Relaxed structures: NiAl

The outermost plane of Al on both faces of a (001) film of NiAl was replaced by Ge or Sn. The film has 8 atoms in its cell. They relaxed, at the in-plane lattice that an earlier step gave it.

A (001) film of NiAl, about 10 Å thick (on the ordered crystal's own axes), relaxed in PBE (VASP):
8
Lattice="2.7368 0 0 0 3.6195 0 0 0 21.5485" pbc="T T F"
Al 0 0 6.563
Ni 1.368 1.81 7.453
Ni 0 0 9.013
Al 1.368 1.81 9.942
Al 0 0 11.607
Ni 1.368 1.81 12.535
Ni 0 0 14.096
Al 1.368 1.81 14.985

A (001) film of NiAl, about 10 Å thick (on the ordered crystal's own axes), with Ge for the outermost Al, relaxed in PBE (VASP):
8
Lattice="2.7368 0 0 0 3.6195 0 0 0 21.4468" pbc="T T F"
Ge 0 0 6.447
Ni 1.368 1.81 7.448
Ni 0 0 8.923
Al 1.368 1.81 9.894
Al 0 0 11.553
Ni 1.368 1.81 12.524
Ni 0 0 13.998
Ge 1.368 1.81 15

A (001) film of NiAl, about 10 Å thick (on the ordered crystal's own axes), with Sn for the outermost Al, relaxed in PBE (VASP):
8
Lattice="2.7368 0 0 0 3.6195 0 0 0 21.4468" pbc="T T F"
Sn 0 0 6.112
Ni 1.368 1.81 7.526
Ni 0 0 8.916
Al 1.368 1.81 9.922
Al 0 0 11.525
Ni 1.368 1.81 12.531
Ni 0 0 13.921
Sn 1.368 1.81 15.335
